Relaxed structures: BaMgPt2Al

Films of BaMgPt2Al with (100) faces were cut to different thicknesses. Each has the bulk's composition, and bare surfaces. The in-plane lattice was held at the bulk's, and all atoms relaxed.

BaMgPt2Al (I-4m2), relaxed in PBEsol:
{"group": "I-4m2", "cell": {"a": 4.286, "c": 11.534}, "sites": [["Al", "2c", 0, 0.5, 0.25], ["Ba", "2a", 0, 0, 0], ["Mg", "2d", 0, 0.5, 0.75], ["Pt", "4e", 0, 0, 0.3787]]}

The (100) surface of BaMgPt2Al (I-4m2), 4.3 Å film, relaxed in r2SCAN:
10
Lattice="11.6949 0 0 0 4.3119 0 0 0 15.1452" pbc="T T F"
Mg 2.287 0 5.764
Ba 6.58 2.156 6.231
Pt 0.994 2.156 6.618
Pt 4.4 0 7.448
Al 3.282 2.156 7.352
Pt 10.247 2.156 7.698
Al 9.13 0 7.793
Pt 6.842 0 8.527
Ba 0.732 0 8.914
Mg 8.134 2.156 9.381

The (100) surface of BaMgPt2Al (I-4m2), 4.3 Å film, relaxed in PBEsol:
10
Lattice="11.5338 0 0 0 4.2861 0 0 0 15.1452" pbc="T T F"
Mg 2.235 0 5.687
Ba 6.543 2.143 6.31
Pt 0.943 2.143 6.566
Al 3.232 2.143 7.292
Pt 4.348 0 7.412
Pt 10.114 2.143 7.733
Al 8.999 0 7.854
Pt 6.709 0 8.58
Ba 0.776 0 8.835
Mg 8.002 2.143 9.459

The (100) surface of BaMgPt2Al (I-4m2), 6.4 Å film, relaxed in r2SCAN:
15
Lattice="11.6949 0 0 0 4.3119 0 0 0 17.2904" pbc="T T F"
Mg 2.753 0 6.517
Pt 10.242 2.156 6.453
Ba 5.912 2.156 6.556
Al 8.964 0 6.664
Pt 1.291 2.156 6.696
Ba 0.036 0 8.645
Pt 4.367 0 8.645
Pt 7.348 0 8.645
Al 2.9 2.156 8.645
Mg 8.889 2.156 8.645
Al 8.964 0 10.626
Pt 1.291 2.156 10.595
Ba 5.912 2.156 10.735
Mg 2.753 0 10.773
Pt 10.242 2.156 10.837

The (100) surface of BaMgPt2Al (I-4m2), 6.4 Å film, relaxed in PBEsol:
15
Lattice="11.5338 0 0 0 4.2861 0 0 0 17.2904" pbc="T T F"
Mg 2.723 0 6.497
Pt 10.111 2.143 6.453
Ba 5.831 2.143 6.584
Al 8.837 0 6.662
Pt 1.254 2.143 6.713
Ba 0.039 0 8.645
Pt 4.337 0 8.645
Pt 7.213 0 8.645
Al 2.868 2.143 8.645
Mg 8.765 2.143 8.645
Al 8.837 0 10.628
Pt 1.254 2.143 10.577
Ba 5.831 2.143 10.707
Mg 2.723 0 10.794
Pt 10.111 2.143 10.838

The (100) surface of BaMgPt2Al (I-4m2), 8.6 Å film, relaxed in r2SCAN:
20
Lattice="11.6949 0 0 0 4.3119 0 0 0 19.4356" pbc="T T F"
Mg 2.606 0 6.389
Ba 6.021 2.156 6.423
Pt 10.216 2.156 6.576
Al 9.005 0 6.725
Pt 1.182 2.156 6.753
Pt 4.385 0 8.343
Al 2.942 2.156 8.493
Pt 7.371 0 8.601
Ba 0.007 0 8.815
Mg 8.891 2.156 8.798
Mg 3.044 0 10.638
Ba 5.854 2.156 10.62
Pt 1.524 2.156 10.835
Al 8.79 0 10.943
Pt 10.233 2.156 11.093
Pt 7.029 0 12.683
Al 3.157 2.156 12.71
Pt 4.369 0 12.86
Ba 0.173 0 13.013
Mg 8.454 2.156 13.047

The (100) surface of BaMgPt2Al (I-4m2), 8.6 Å film, relaxed in PBEsol:
20
Lattice="11.5338 0 0 0 4.2861 0 0 0 19.4356" pbc="T T F"
Mg 2.596 0 6.391
Ba 5.942 2.143 6.471
Pt 10.067 2.143 6.577
Al 8.854 0 6.738
Pt 1.161 2.143 6.768
Pt 4.378 0 8.361
Al 2.912 2.143 8.514
Pt 7.225 0 8.632
Ba 0.005 0 8.781
Mg 8.763 2.143 8.809
Mg 2.996 0 10.626
Ba 5.772 2.143 10.654
Pt 1.458 2.143 10.804
Al 8.679 0 10.921
Pt 10.145 2.143 11.074
Pt 6.928 0 12.668
Al 3.087 2.143 12.697
Pt 4.3 0 12.859
Ba 0.175 0 12.964
Mg 8.363 2.143 13.044
